Relaxed structures: InB4NAs4

In InB4NAs4, every As atom was replaced by P or Sb. Each began in the structure of InB4NAs4, and the atoms and the lattice relaxed within its symmetry.

InB4NAs4 (R3m), relaxed in PBEsol+D3(BJ) (VASP):
{"group": "R3m", "cell": {"a": 3.38, "c": 41.796}, "sites": [["As", "3a", 0, 0, 0.1496], ["As", "3a", 0, 0, 0.3455], ["As", "3a", 0, 0, 0.5481], ["As", "3a", 0, 0, 0.9467], ["B", "3a", 0, 0, 0.1987], ["B", "3a", 0, 0, 0.5973], ["B", "3a", 0, 0, 0.7983], ["B", "3a", 0, 0, 0.996], ["In", "3a", 0, 0, 0.4083], ["N", "3a", 0, 0, 0.7616]]}

InB4NAs4 (R3m), relaxed in SG4 (VASP):
{"group": "R3m", "cell": {"a": 3.397, "c": 42.013}, "sites": [["As", "3a", 0, 0, 0.1496], ["As", "3a", 0, 0, 0.3454], ["As", "3a", 0, 0, 0.5481], ["As", "3a", 0, 0, 0.9466], ["B", "3a", 0, 0, 0.1986], ["B", "3a", 0, 0, 0.5973], ["B", "3a", 0, 0, 0.7983], ["B", "3a", 0, 0, 0.9959], ["In", "3a", 0, 0, 0.4085], ["N", "3a", 0, 0, 0.7617]]}

InB4NAs4 (R3m), relaxed in r2SCAN+SOC (our DFT code):
{"group": "R3m", "cell": {"a": 3.414, "c": 42.158}, "sites": [["As", "3a", 0, 0, 0.0533], ["As", "3a", 0, 0, 0.4519], ["As", "3a", 0, 0, 0.6545], ["As", "3a", 0, 0, 0.8504], ["B", "3a", 0, 0, 0.004], ["B", "3a", 0, 0, 0.2018], ["B", "3a", 0, 0, 0.4028], ["B", "3a", 0, 0, 0.8014], ["In", "3a", 0, 0, 0.5914], ["N", "3a", 0, 0, 0.2384]]}

InB4NAs4 (R3m), relaxed in LDA (CP2K):
{"group": "R3m", "cell": {"a": 3.376, "c": 41.761}, "sites": [["As", "3a", 0, 0, 0.0534], ["As", "3a", 0, 0, 0.4519], ["As", "3a", 0, 0, 0.6547], ["As", "3a", 0, 0, 0.8503], ["B", "3a", 0, 0, 0.0041], ["B", "3a", 0, 0, 0.2016], ["B", "3a", 0, 0, 0.4028], ["B", "3a", 0, 0, 0.8013], ["In", "3a", 0, 0, 0.5918], ["N", "3a", 0, 0, 0.2382]]}

InB4NP4 (R3m), relaxed in r2SCAN (our DFT code):
{"group": "R3m", "cell": {"a": 3.27, "c": 40.66}, "sites": [["B", "3a", 0, 0, 0.1995], ["B", "3a", 0, 0, 0.597], ["B", "3a", 0, 0, 0.8005], ["B", "3a", 0, 0, 0.9945], ["In", "3a", 0, 0, 0.4067], ["N", "3a", 0, 0, 0.7625], ["P", "3a", 0, 0, 0.1512], ["P", "3a", 0, 0, 0.3435], ["P", "3a", 0, 0, 0.5486], ["P", "3a", 0, 0, 0.946]]}

InB4NP4 (R3m), relaxed in PBEsol (our DFT code):
{"group": "R3m", "cell": {"a": 3.255, "c": 40.531}, "sites": [["B", "3a", 0, 0, 0.0055], ["B", "3a", 0, 0, 0.1994], ["B", "3a", 0, 0, 0.403], ["B", "3a", 0, 0, 0.8004], ["In", "3a", 0, 0, 0.5935], ["N", "3a", 0, 0, 0.2374], ["P", "3a", 0, 0, 0.054], ["P", "3a", 0, 0, 0.4514], ["P", "3a", 0, 0, 0.6566], ["P", "3a", 0, 0, 0.8487]]}

InB4NP4 (R3m), relaxed in SG4 (VASP):
{"group": "R3m", "cell": {"a": 3.245, "c": 40.435}, "sites": [["B", "3a", 0, 0, 0.0056], ["B", "3a", 0, 0, 0.1993], ["B", "3a", 0, 0, 0.403], ["B", "3a", 0, 0, 0.8004], ["In", "3a", 0, 0, 0.5936], ["N", "3a", 0, 0, 0.2373], ["P", "3a", 0, 0, 0.0541], ["P", "3a", 0, 0, 0.4514], ["P", "3a", 0, 0, 0.6568], ["P", "3a", 0, 0, 0.8486]]}

InB4NP4 (R3m), relaxed in r2SCAN+SOC (our DFT code):
{"group": "R3m", "cell": {"a": 3.269, "c": 40.657}, "sites": [["B", "3a", 0, 0, 0.1995], ["B", "3a", 0, 0, 0.597], ["B", "3a", 0, 0, 0.8005], ["B", "3a", 0, 0, 0.9946], ["In", "3a", 0, 0, 0.4067], ["N", "3a", 0, 0, 0.7625], ["P", "3a", 0, 0, 0.1512], ["P", "3a", 0, 0, 0.3435], ["P", "3a", 0, 0, 0.5486], ["P", "3a", 0, 0, 0.9461]]}

InB4NP4 (R3m), relaxed in HSE06 (our DFT code):
{"group": "R3m", "cell": {"a": 3.261, "c": 40.516}, "sites": [["B", "3a", 0, 0, 0.0054], ["B", "3a", 0, 0, 0.1996], ["B", "3a", 0, 0, 0.403], ["B", "3a", 0, 0, 0.8005], ["In", "3a", 0, 0, 0.5932], ["N", "3a", 0, 0, 0.2376], ["P", "3a", 0, 0, 0.0539], ["P", "3a", 0, 0, 0.4514], ["P", "3a", 0, 0, 0.6564], ["P", "3a", 0, 0, 0.8489]]}

InB4NP4 (R3m), relaxed in LDA (CP2K):
{"group": "R3m", "cell": {"a": 3.235, "c": 40.301}, "sites": [["B", "3a", 0, 0, 0.1996], ["B", "3a", 0, 0, 0.597], ["B", "3a", 0, 0, 0.8008], ["B", "3a", 0, 0, 0.9945], ["In", "3a", 0, 0, 0.4063], ["N", "3a", 0, 0, 0.7627], ["P", "3a", 0, 0, 0.1513], ["P", "3a", 0, 0, 0.3433], ["P", "3a", 0, 0, 0.5486], ["P", "3a", 0, 0, 0.946]]}

InB4NSb4 (R3m), relaxed in PBEsol (our DFT code):
{"group": "R3m", "cell": {"a": 3.667, "c": 45.236}, "sites": [["B", "3a", 0, 0, 0.0022], ["B", "3a", 0, 0, 0.2057], ["B", "3a", 0, 0, 0.4024], ["B", "3a", 0, 0, 0.8026], ["In", "3a", 0, 0, 0.5886], ["N", "3a", 0, 0, 0.2395], ["Sb", "3a", 0, 0, 0.0523], ["Sb", "3a", 0, 0, 0.4524], ["Sb", "3a", 0, 0, 0.6518], ["Sb", "3a", 0, 0, 0.8525]]}

InB4NSb4 (R3m), relaxed in PBEsol+D3(BJ) (VASP):
{"group": "R3m", "cell": {"a": 3.642, "c": 44.914}, "sites": [["B", "3a", 0, 0, 0.1974], ["B", "3a", 0, 0, 0.5977], ["B", "3a", 0, 0, 0.7943], ["B", "3a", 0, 0, 0.9979], ["In", "3a", 0, 0, 0.4112], ["N", "3a", 0, 0, 0.7602], ["Sb", "3a", 0, 0, 0.1475], ["Sb", "3a", 0, 0, 0.3484], ["Sb", "3a", 0, 0, 0.5476], ["Sb", "3a", 0, 0, 0.9478]]}

InB4NSb4 (R3m), relaxed in SG4 (VASP):
{"group": "R3m", "cell": {"a": 3.663, "c": 45.201}, "sites": [["B", "3a", 0, 0, 0.1974], ["B", "3a", 0, 0, 0.5976], ["B", "3a", 0, 0, 0.7942], ["B", "3a", 0, 0, 0.9978], ["In", "3a", 0, 0, 0.4115], ["N", "3a", 0, 0, 0.7604], ["Sb", "3a", 0, 0, 0.1475], ["Sb", "3a", 0, 0, 0.3482], ["Sb", "3a", 0, 0, 0.5476], ["Sb", "3a", 0, 0, 0.9477]]}

InB4NSb4 (R3m), relaxed in r2SCAN+SOC (our DFT code):
{"group": "R3m", "cell": {"a": 3.686, "c": 45.409}, "sites": [["B", "3a", 0, 0, 0.1974], ["B", "3a", 0, 0, 0.5976], ["B", "3a", 0, 0, 0.7943], ["B", "3a", 0, 0, 0.9978], ["In", "3a", 0, 0, 0.4115], ["N", "3a", 0, 0, 0.7604], ["Sb", "3a", 0, 0, 0.1475], ["Sb", "3a", 0, 0, 0.3482], ["Sb", "3a", 0, 0, 0.5475], ["Sb", "3a", 0, 0, 0.9477]]}

InB4NSb4 (R3m), relaxed in HSE06 (our DFT code):
{"group": "R3m", "cell": {"a": 3.67, "c": 45.18}, "sites": [["B", "3a", 0, 0, 0.0021], ["B", "3a", 0, 0, 0.2055], ["B", "3a", 0, 0, 0.4024], ["B", "3a", 0, 0, 0.8026], ["In", "3a", 0, 0, 0.5885], ["N", "3a", 0, 0, 0.2397], ["Sb", "3a", 0, 0, 0.0523], ["Sb", "3a", 0, 0, 0.4525], ["Sb", "3a", 0, 0, 0.6518], ["Sb", "3a", 0, 0, 0.8526]]}

InB4NSb4 (R3m), relaxed in LDA (CP2K):
{"group": "R3m", "cell": {"a": 3.644, "c": 44.904}, "sites": [["B", "3a", 0, 0, 0.1974], ["B", "3a", 0, 0, 0.5977], ["B", "3a", 0, 0, 0.7945], ["B", "3a", 0, 0, 0.9978], ["In", "3a", 0, 0, 0.4111], ["N", "3a", 0, 0, 0.7605], ["Sb", "3a", 0, 0, 0.1475], ["Sb", "3a", 0, 0, 0.3482], ["Sb", "3a", 0, 0, 0.5476], ["Sb", "3a", 0, 0, 0.9477]]}

InB4NP4 (R3m), held on the lattice of InB4NAs4, relaxed in r2SCAN (our DFT code):
{"group": "R3m", "cell": {"a": 3.414, "c": 42.162}, "sites": [["B", "3a", 0, 0, 0.1991], ["B", "3a", 0, 0, 0.5966], ["B", "3a", 0, 0, 0.8001], ["B", "3a", 0, 0, 0.9942], ["In", "3a", 0, 0, 0.4084], ["N", "3a", 0, 0, 0.7629], ["P", "3a", 0, 0, 0.151], ["P", "3a", 0, 0, 0.3433], ["P", "3a", 0, 0, 0.5484], ["P", "3a", 0, 0, 0.9459]]}

InB4NP4 (R3m), held on the lattice of InB4NAs4, relaxed in PBEsol (our DFT code):
{"group": "R3m", "cell": {"a": 3.4, "c": 42.048}, "sites": [["B", "3a", 0, 0, 0.0058], ["B", "3a", 0, 0, 0.1997], ["B", "3a", 0, 0, 0.4034], ["B", "3a", 0, 0, 0.8008], ["In", "3a", 0, 0, 0.5918], ["N", "3a", 0, 0, 0.2369], ["P", "3a", 0, 0, 0.0542], ["P", "3a", 0, 0, 0.4516], ["P", "3a", 0, 0, 0.6569], ["P", "3a", 0, 0, 0.8489]]}

InB4NP4 (R3m), held on the lattice of InB4NAs4, relaxed in SG4 (VASP):
{"group": "R3m", "cell": {"a": 3.397, "c": 42.013}, "sites": [["B", "3a", 0, 0, 0.1993], ["B", "3a", 0, 0, 0.5966], ["B", "3a", 0, 0, 0.8004], ["B", "3a", 0, 0, 0.994], ["In", "3a", 0, 0, 0.4082], ["N", "3a", 0, 0, 0.7632], ["P", "3a", 0, 0, 0.1512], ["P", "3a", 0, 0, 0.3429], ["P", "3a", 0, 0, 0.5484], ["P", "3a", 0, 0, 0.9457]]}

InB4NP4 (R3m), held on the lattice of InB4NAs4, relaxed in r2SCAN+SOC (our DFT code):
{"group": "R3m", "cell": {"a": 3.414, "c": 42.157}, "sites": [["B", "3a", 0, 0, 0.1991], ["B", "3a", 0, 0, 0.5966], ["B", "3a", 0, 0, 0.8001], ["B", "3a", 0, 0, 0.9942], ["In", "3a", 0, 0, 0.4084], ["N", "3a", 0, 0, 0.7629], ["P", "3a", 0, 0, 0.151], ["P", "3a", 0, 0, 0.3434], ["P", "3a", 0, 0, 0.5484], ["P", "3a", 0, 0, 0.9459]]}

InB4NP4 (R3m), held on the lattice of InB4NAs4, relaxed in HSE06 (our DFT code):
{"group": "R3m", "cell": {"a": 3.405, "c": 42.04}, "sites": [["B", "3a", 0, 0, 0.1991], ["B", "3a", 0, 0, 0.5967], ["B", "3a", 0, 0, 0.8001], ["B", "3a", 0, 0, 0.9943], ["In", "3a", 0, 0, 0.4085], ["N", "3a", 0, 0, 0.7627], ["P", "3a", 0, 0, 0.1509], ["P", "3a", 0, 0, 0.3434], ["P", "3a", 0, 0, 0.5484], ["P", "3a", 0, 0, 0.9459]]}

InB4NP4 (R3m), held on the lattice of InB4NAs4, relaxed in LDA (CP2K):
{"group": "R3m", "cell": {"a": 3.376, "c": 41.76}, "sites": [["B", "3a", 0, 0, 0.1992], ["B", "3a", 0, 0, 0.5967], ["B", "3a", 0, 0, 0.8004], ["B", "3a", 0, 0, 0.9942], ["In", "3a", 0, 0, 0.4079], ["N", "3a", 0, 0, 0.7631], ["P", "3a", 0, 0, 0.1511], ["P", "3a", 0, 0, 0.3432], ["P", "3a", 0, 0, 0.5484], ["P", "3a", 0, 0, 0.9458]]}
